Relaxed structures: ZrTi3O8

Biaxial strain was applied to ZrTi3O8 in the (010) plane. Positive strain is tensile. Indices refer to the conventional cell of the ordered crystal (Cm). On the tetragonal axes of the simpler crystal in which Ti and Zr aren't told apart, (010) is of the type {100}. The atoms and the rest of the lattice relaxed, so that the only stress is the imposed one.

ZrTi3O8 (Cm), +1% biaxial strain in the (010) plane, relaxed in PBEsol (Quantum ESPRESSO):
{"group": "Cm", "cell": {"a": 10.658, "b": 3.805, "c": 7.726, "beta": 110.87}, "sites": [["O", "2a", 0.0386, 0, 0.7633], ["O", "2a", 0.0409, 0, 0.272], ["O", "2a", 0.1964, 0, 0.587], ["O", "2a", 0.203, 0, 0.1078], ["O", "2a", 0.2923, 0.5, 0.3957], ["O", "2a", 0.3101, 0.5, 0.9052], ["O", "2a", 0.4482, 0, 0.4739], ["O", "2a", 0.4709, 0, 0.9842], ["Ti", "2a", 0.0084, 0, 0.016], ["Ti", "2a", 0.247, 0, 0.3735], ["Ti", "2a", 0.4935, 0.5, 0.502], ["Zr", "2a", 0.2507, 0, 0.8694]]}

ZrTi3O8 (Cm), +2% biaxial strain in the (010) plane, relaxed in PBEsol (Quantum ESPRESSO):
{"group": "Cm", "cell": {"a": 10.763, "b": 3.774, "c": 7.802, "beta": 110.87}, "sites": [["O", "2a", 0.0395, 0, 0.7616], ["O", "2a", 0.0427, 0, 0.272], ["O", "2a", 0.1956, 0, 0.5862], ["O", "2a", 0.2016, 0, 0.1063], ["O", "2a", 0.2929, 0.5, 0.3958], ["O", "2a", 0.3111, 0.5, 0.9066], ["O", "2a", 0.4474, 0, 0.4727], ["O", "2a", 0.4698, 0, 0.9831], ["Ti", "2a", 0.0096, 0, 0.0202], ["Ti", "2a", 0.2456, 0, 0.3722], ["Ti", "2a", 0.4952, 0.5, 0.5053], ["Zr", "2a", 0.249, 0, 0.8679]]}
